Relaxed structures: In3Ga2P2Sb3

In In3Ga2P2Sb3, every Sb atom was replaced by As or Bi. Each began in the structure of In3Ga2P2Sb3, and the atoms and the lattice relaxed within its symmetry.

In3Ga2P2Sb3 (C2), relaxed in r2SCAN+D3(BJ)+SOC:
{"group": "C2", "cell": {"a": 13.577, "b": 6.1, "c": 9.556, "beta": 134.7}, "sites": [["Ga", "4c", 0.2071, 0.9242, 0.2968], ["In", "2b", 0, 0.856, 0.5], ["In", "4c", 0.1141, 0.3967, 0.9129], ["P", "4c", 0.204, 0.6349, 0.8012], ["Sb", "2a", 0, 0.6809, 0], ["Sb", "4c", 0.109, 0.1508, 0.4113]]}

In3Ga2P2As3 (C2), relaxed in PBEsol:
{"group": "C2", "cell": {"a": 13.008, "b": 5.834, "c": 9.181, "beta": 134.79}, "sites": [["As", "2a", 0, 0.3187, 0], ["As", "4c", 0.1132, 0.8495, 0.8144], ["Ga", "4c", 0.2016, 0.0913, 0.1026], ["In", "2b", 0, 0.1155, 0.5], ["In", "4c", 0.1017, 0.601, 0.2999], ["P", "4c", 0.2054, 0.3662, 0.6124]]}

In3Ga2P2As3 (C2), relaxed in r2SCAN+D3(BJ)+SOC:
{"group": "C2", "cell": {"a": 12.981, "b": 5.825, "c": 9.163, "beta": 134.76}, "sites": [["As", "2a", 0, 0.3182, 0], ["As", "4c", 0.1135, 0.8494, 0.8148], ["Ga", "4c", 0.2015, 0.0916, 0.1022], ["In", "2b", 0, 0.1147, 0.5], ["In", "4c", 0.1014, 0.601, 0.2995], ["P", "4c", 0.2056, 0.3666, 0.6129]]}

In3Ga2P2Bi3 (C2), relaxed in PBEsol:
{"group": "C2", "cell": {"a": 13.824, "b": 6.232, "c": 9.722, "beta": 134.56}, "sites": [["Bi", "2a", 0, 0.3209, 0], ["Bi", "4c", 0.1086, 0.85, 0.8038], ["Ga", "4c", 0.2091, 0.0668, 0.1248], ["In", "2b", 0, 0.1565, 0.5], ["In", "4c", 0.1185, 0.6056, 0.3217], ["P", "4c", 0.2029, 0.3639, 0.6024]]}

In3Ga2P2Bi3 (C2), relaxed in r2SCAN+D3(BJ)+SOC:
{"group": "C2", "cell": {"a": 13.836, "b": 6.23, "c": 9.726, "beta": 134.59}, "sites": [["Bi", "2a", 0, 0.3207, 0], ["Bi", "4c", 0.1083, 0.8495, 0.8038], ["Ga", "4c", 0.209, 0.0676, 0.1242], ["In", "2b", 0, 0.1556, 0.5], ["In", "4c", 0.1187, 0.6053, 0.3216], ["P", "4c", 0.203, 0.3644, 0.6033]]}

In3Ga2P2As3 (C2), held on the lattice of In3Ga2P2Sb3, relaxed in r2SCAN:
{"group": "C2", "cell": {"a": 13.648, "b": 6.131, "c": 9.607, "beta": 134.71}, "sites": [["As", "2a", 0, 0.679, 0], ["As", "4c", 0.1126, 0.1506, 0.411], ["Ga", "4c", 0.2011, 0.9091, 0.2995], ["In", "2b", 0, 0.8843, 0.5], ["In", "4c", 0.1016, 0.3987, 0.9022], ["P", "4c", 0.2053, 0.6349, 0.798]]}

In3Ga2P2As3 (C2), held on the lattice of In3Ga2P2Sb3, relaxed in PBEsol:
{"group": "C2", "cell": {"a": 13.584, "b": 6.102, "c": 9.561, "beta": 134.71}, "sites": [["As", "2a", 0, 0.6786, 0], ["As", "4c", 0.1124, 0.1506, 0.4109], ["Ga", "4c", 0.2012, 0.9092, 0.2995], ["In", "2b", 0, 0.8839, 0.5], ["In", "4c", 0.102, 0.3987, 0.9025], ["P", "4c", 0.2052, 0.6353, 0.7982]]}

In3Ga2P2As3 (C2), held on the lattice of In3Ga2P2Sb3, relaxed in r2SCAN+D3(BJ)+SOC:
{"group": "C2", "cell": {"a": 13.577, "b": 6.1, "c": 9.556, "beta": 134.7}, "sites": [["As", "2a", 0, 0.6792, 0], ["As", "4c", 0.1126, 0.1507, 0.4111], ["Ga", "4c", 0.2011, 0.9089, 0.2996], ["In", "2b", 0, 0.8844, 0.5], ["In", "4c", 0.1016, 0.3987, 0.9023], ["P", "4c", 0.2053, 0.6349, 0.798]]}
